Relaxed structures: La4MnOS6

In La4MnOS6, every Mn atom was replaced by Mg, Ni or Cd. Each began in the structure of La4MnOS6, and the atoms and the lattice relaxed within its symmetry.

La4MnOS6 (P63mc), spin-polarized, not the ground state, relaxed in PBE:
{"group": "P6_3mc", "cell": {"a": 9.512, "c": 6.874}, "sites": [["La", "2b", "1/3", "2/3", 0.2153], ["La", "6c", 0.1973, 0.3945, 0.6832], ["Mn", "2a", 0, 0, 0.481], ["O", "2b", "1/3", "2/3", 0.5611], ["S", "6c", 0.0618, 0.5309, 0.9612], ["S", "6c", 0.1236, 0.2472, 0.2856]]}

La4MgOS6 (P63mc), held on the lattice of La4MnOS6, relaxed in PBE:
{"group": "P6_3mc", "cell": {"a": 9.512, "c": 6.874}, "sites": [["La", "2b", "1/3", "2/3", 0.2119], ["La", "6c", 0.1979, 0.3957, 0.6813], ["Mg", "2a", 0, 0, 0.0119], ["O", "2b", "1/3", "2/3", 0.558], ["S", "6c", 0.062, 0.531, 0.9581], ["S", "6c", 0.1232, 0.2464, 0.2825]]}
